Relaxed structures: Ag3Zn4Al4

Films of Ag3Zn4Al4 with (100) faces were cut to different thicknesses. Each has the bulk's composition, and bare surfaces. Indices refer to the conventional cell of the ordered crystal (P-1). The in-plane lattice was held at the bulk's, and all atoms relaxed.

Ag3Zn4Al4 (P-1), relaxed in PBEsol:
{"group": "P-1", "cell": {"a": 4.97, "b": 6.214, "c": 6.337, "alpha": 110.29, "beta": 105.42, "gamma": 98.18}, "sites": [["Ag", "1a", 0, 0, 0], ["Ag", "2i", 0.1015, 0.809, 0.3698], ["Al", "2i", 0.2736, 0.4497, 0.0862], ["Al", "2i", 0.3594, 0.269, 0.4552], ["Zn", "2i", 0.1931, 0.64, 0.73], ["Zn", "2i", 0.4586, 0.0933, 0.8256]]}

The (100) surface of Ag3Zn4Al4 (P-1), 4.7 Å film, relaxed in r2SCAN:
11
Lattice="6.3583 0.0108 0 -2.1581 5.8576 0 0 0 17.3222" pbc="T T F"
Zn 5.677 1.013 6.795
Ag 1.331 5.585 7.36
Al 0.072 3.349 7.482
Al 3.691 2.299 7.695
Zn 4.321 4.763 7.923
Ag 1.195 1.299 8.661
Zn 2.268 3.703 9.399
Al 5.057 0.31 9.627
Al 0.159 5.106 9.84
Ag 5.258 2.881 9.962
Zn 3.07 1.596 10.527

The (100) surface of Ag3Zn4Al4 (P-1), 4.7 Å film, relaxed in PBEsol:
11
Lattice="6.3386 0.0024 0 -2.159 5.828 0 0 0 17.3222" pbc="T T F"
Zn 5.651 1.059 6.795
Ag 1.406 5.535 7.441
Al 0.095 3.355 7.491
Al 3.568 2.287 7.619
Zn 4.264 4.735 7.833
Ag 1.189 1.29 8.661
Zn 2.293 3.676 9.49
Al 5.149 0.296 9.703
Al 0.124 5.054 9.831
Ag 5.151 2.876 9.882
Zn 3.066 1.524 10.527

The (100) surface of Ag3Zn4Al4 (P-1), 9.4 Å film, relaxed in r2SCAN:
22
Lattice="6.3583 0.0108 0 -2.1581 5.8576 0 0 0 22.0232" pbc="T T F"
Zn 5.591 1.303 6.884
Al 3.267 2.474 7.278
Al 0.41 3.521 7.457
Zn 4.311 4.792 7.73
Ag 1.617 5.777 8.113
Ag 1.242 1.235 8.624
Ag 4.959 2.522 9.511
Zn 2.373 3.649 9.603
Al -0.198 4.851 9.961
Al 5.714 0.087 10.236
Zn 2.966 1.328 10.769
Zn 0.618 2.569 11.254
Al 4.228 3.821 11.787
Al 1.624 4.904 12.062
Zn 1.21 0.248 12.42
Ag 4.983 1.386 12.513
Ag 2.341 2.662 13.399
Ag -0.191 3.977 13.91
Zn 3.472 4.974 14.293
Al 3.173 0.376 14.566
Al 0.317 1.423 14.745
Zn 4.351 2.605 15.139

The (100) surface of Ag3Zn4Al4 (P-1), 9.4 Å film, relaxed in PBEsol:
22
Lattice="6.3386 0.0024 0 -2.159 5.828 0 0 0 22.0232" pbc="T T F"
Zn 5.581 1.251 6.902
Al 3.267 2.422 7.295
Al 0.373 3.503 7.447
Zn 4.273 4.753 7.736
Ag 1.596 5.728 8.139
Ag 1.238 1.235 8.635
Ag 4.942 2.508 9.518
Zn 2.364 3.616 9.602
Al -0.208 4.833 9.958
Al 5.682 0.088 10.226
Zn 2.951 1.323 10.775
Zn 0.617 2.548 11.248
Al 4.224 3.786 11.797
Al 1.617 4.866 12.066
Zn 1.203 0.255 12.421
Ag 4.964 1.365 12.506
Ag 2.33 2.636 13.388
Ag -0.188 3.972 13.884
Zn 3.474 4.948 14.288
Al 3.195 0.368 14.576
Al 0.3 1.449 14.728
Zn 4.325 2.622 15.121

The (100) surface of Ag3Zn4Al4 (P-1), 14.1 Å film, relaxed in r2SCAN:
33
Lattice="6.3583 0.0108 0 -2.1581 5.8576 0 0 0 26.7242" pbc="T T F"
Zn 5.66 1.371 6.903
Al 3.263 2.5 7.259
Al 0.589 3.538 7.433
Zn 4.381 4.803 7.756
Ag 1.708 5.828 8.166
Ag 1.29 1.221 8.703
Ag 4.995 2.515 9.463
Zn 2.445 3.655 9.633
Al -0.111 4.824 9.945
Al 5.777 0.119 10.365
Zn 3.061 1.31 10.848
Zn 0.612 2.527 11.262
Al 4.311 3.767 11.768
Al 1.672 4.866 12.068
Zn 1.278 0.215 12.478
Ag 5.023 1.353 12.832
Ag 2.389 2.598 13.362
Ag -0.244 3.843 13.893
Zn 3.5 4.982 14.247
Al 3.106 0.33 14.656
Al 0.467 1.429 14.956
Zn 4.166 2.669 15.462
Zn 1.717 3.886 15.876
Al -0.998 5.077 16.359
Al 4.889 0.372 16.779
Zn 2.334 1.542 17.092
Ag -0.217 2.681 17.261
Ag 3.488 3.975 18.021
Ag 0.912 5.226 18.558
Zn 0.397 0.393 18.968
Al 4.19 1.658 19.292
Al 1.515 2.696 19.466
Zn -0.881 3.825 19.821

The (100) surface of Ag3Zn4Al4 (P-1), 14.1 Å film, relaxed in PBEsol:
33
Lattice="6.3386 0.0024 0 -2.159 5.828 0 0 0 26.7242" pbc="T T F"
Zn 5.63 1.314 6.934
Al 3.238 2.446 7.281
Al 0.537 3.517 7.442
Zn 4.323 4.762 7.773
Ag 1.665 5.778 8.206
Ag 1.265 1.216 8.726
Ag 4.96 2.499 9.471
Zn 2.411 3.619 9.642
Al -0.143 4.805 9.961
Al 5.72 0.115 10.362
Zn 3.031 1.305 10.864
Zn 0.597 2.503 11.269
Al 4.288 3.728 11.778
Al 1.645 4.829 12.083
Zn 1.256 0.212 12.483
Ag 5.001 1.334 12.831
Ag 2.378 2.581 13.362
Ag -0.244 3.828 13.893
Zn 3.501 4.95 14.241
Al 3.111 0.332 14.641
Al 0.468 1.433 14.946
Zn 4.159 2.658 15.455
Zn 1.725 3.857 15.86
Al -0.964 5.046 16.362
Al 4.899 0.357 16.763
Zn 2.346 1.543 17.082
Ag -0.203 2.663 17.253
Ag 3.492 3.946 17.998
Ag 0.932 5.211 18.518
Zn 0.433 0.399 18.952
Al 4.22 1.644 19.283
Al 1.519 2.715 19.443
Zn -0.873 3.847 19.791
